Computed properties of CaMgCrO4 (Fmm2)

This crystal was derived from CaCdMnO4 (I4mm; itself made from Ca2MnO4 by substitution) by replacing Cd by Mg, then replacing Mn by Cr.

Method
We optimised the atoms and lattice with plane-wave PBEsol in GPAW, keeping the symmetry. For comparison we relaxed it with the machine-learned potential SevenNet-0.

Computing times, on virtual CPUs of a shared server
Method | k-points | One run
PBEsol (GPAW) | 6×6×6 | 7.6 min on 8 CPUs
SevenNet-0 | n/a | under 1 s on 1 CPU
One run is the wall time to compute the 14-atom cell from scratch, at fixed geometry with those k-points, plus any analysis of its bands, orbitals and charges, which differs between methods.

To within 0.02 Å, the relaxed crystal has the higher symmetry I4mm. A machine-learned potential finds that this structure, once disturbed, distorts and gains at least 138 meV per atom. In a test of crystals so near a higher symmetry, about one in twenty had stopped over 1 meV per atom short of its minimum. The density of states is a broadened average over interpolated bands, and can be 20% or more from the value at the Fermi level itself. The orbitals' densities at the program's own Fermi level add up to more than the PBEsol density of states. Two such values in three are over 10% too low, and some by half. PBEsol often misses the gap of magnetic compounds like this one. Bulk CaMgCrO4 was computed with one antiparallel order, which can lower its symmetry. At its relaxed geometry under PBEsol, the parallel order ends about 45 meV per magnetic atom lower, so the moment, gap and stability given are not the ground state's.

Structure
data_CaMgCrO4
_symmetry_space_group_name_H-M 'Fmm2'
_symmetry_Int_Tables_number 42
_cell_length_a 5.172
_cell_length_b 5.174
_cell_length_c 11.386
_cell_angle_alpha 90
_cell_angle_beta 90
_cell_angle_gamma 90
loop_
_atom_site_label
_atom_site_fract_x
_atom_site_fract_y
_atom_site_fract_z
O1 0 0 0.8252
O2 0 0 0.1646
O3 0.25 0.25 0.0027
Ca1 0 0 0.3539
Cr1 0 0 0.0013
Mg1 0 0 0.6497

Properties
Method | Volume per atom (Å³) | Density of states within 0.4 eV of E_F (states/eV per atom)
PBEsol | 10.88 | 0.46
SevenNet-0 | 11.53 | n/a

It has no band gap in PBEsol, and the states at the Fermi level are mainly Cr d.

Stability
At 0 K, SevenNet-0 finds it unstable, with imaginary vibration at the zone centre (down to 244i cm⁻¹).